Relaxed structures: ZrTiSi2Ge2

In ZrTiSi2Ge2, a fraction x of the Zr atoms was replaced by Hf. Every composition used one cell of 12 atoms with 2 of these sites, and the atoms and the lattice relaxed.

ZrTiSi2Ge2 (P2), relaxed in PBE (CP2K):
{"group": "P2", "cell": {"a": 6.244, "b": 5.089, "c": 6.246, "beta": 91.46}, "sites": [["Ge", "2e", 0.1619, 0.9946, 0.1676], ["Ge", "2e", 0.3368, 0.2526, 0.8312], ["Si", "2e", 0.1628, 0.7459, 0.6553], ["Si", "2e", 0.342, 0.5071, 0.3493], ["Ti", "1a", 0, 0.5034, 0], ["Ti", "1d", 0.5, 0.9961, 0.5], ["Zr", "1b", 0, 0.2536, 0.5], ["Zr", "1c", 0.5, 0.7464, 0]]}

HfZrTi2Si4Ge4 (P2), relaxed in PBEsol (VASP):
{"group": "P2", "cell": {"a": 6.147, "b": 4.996, "c": 6.153, "beta": 91.82}, "sites": [["Ge", "2e", 0.1607, 0.9961, 0.1671], ["Ge", "2e", 0.3362, 0.2526, 0.8312], ["Hf", "1b", 0, 0.2525, 0.5], ["Si", "2e", 0.1616, 0.7467, 0.656], ["Si", "2e", 0.3411, 0.5046, 0.3476], ["Ti", "1a", 0, 0.5021, 0], ["Ti", "1d", 0.5, 0.9974, 0.5], ["Zr", "1c", 0.5, 0.748, 0]]}

HfZrTi2Si4Ge4 (P2), relaxed in PBE (CP2K):
{"group": "P2", "cell": {"a": 6.232, "b": 5.073, "c": 6.233, "beta": 91.45}, "sites": [["Ge", "2e", 0.1613, 0.9952, 0.1676], ["Ge", "2e", 0.3366, 0.2526, 0.831], ["Hf", "1b", 0, 0.2541, 0.5], ["Si", "2e", 0.1621, 0.7459, 0.6548], ["Si", "2e", 0.3413, 0.5064, 0.3496], ["Ti", "1a", 0, 0.5035, 0], ["Ti", "1d", 0.5, 0.996, 0.5], ["Zr", "1c", 0.5, 0.7464, 0]]}

HfTiSi2Ge2 (P2), relaxed in r2SCAN (VASP):
{"group": "P2", "cell": {"a": 6.166, "b": 5.011, "c": 6.171, "beta": 91.4}, "sites": [["Ge", "2e", 0.1606, 0.9953, 0.1656], ["Ge", "2e", 0.3377, 0.2529, 0.8327], ["Hf", "1b", 0, 0.2525, 0.5], ["Hf", "1c", 0.5, 0.7476, 0], ["Si", "2e", 0.1606, 0.7463, 0.6548], ["Si", "2e", 0.3438, 0.5056, 0.3493], ["Ti", "1a", 0, 0.5023, 0], ["Ti", "1d", 0.5, 0.9973, 0.5]]}

HfTiSi2Ge2 (P2), relaxed in PBEsol (VASP):
{"group": "P2", "cell": {"a": 6.132, "b": 4.983, "c": 6.137, "beta": 91.82}, "sites": [["Ge", "2e", 0.1617, 0.9956, 0.1666], ["Ge", "2e", 0.3368, 0.2527, 0.8319], ["Hf", "1b", 0, 0.2525, 0.5], ["Hf", "1c", 0.5, 0.7478, 0], ["Si", "2e", 0.1625, 0.7467, 0.657], ["Si", "2e", 0.3414, 0.5052, 0.3466], ["Ti", "1a", 0, 0.5022, 0], ["Ti", "1d", 0.5, 0.9973, 0.5]]}

HfTiSi2Ge2 (P2), relaxed in PBE (CP2K):
{"group": "P2", "cell": {"a": 6.217, "b": 5.063, "c": 6.217, "beta": 91.44}, "sites": [["Ge", "2e", 0.167, 0.0049, 0.1617], ["Ge", "2e", 0.1687, 0.7475, 0.6632], ["Hf", "1b", 0, 0.254, 0.5], ["Hf", "1c", 0.5, 0.7459, 0], ["Si", "2e", 0.3447, 0.2541, 0.8373], ["Si", "2e", 0.3487, 0.4933, 0.3417], ["Ti", "1a", 0, 0.4964, 0], ["Ti", "1d", 0.5, 0.0042, 0.5]]}
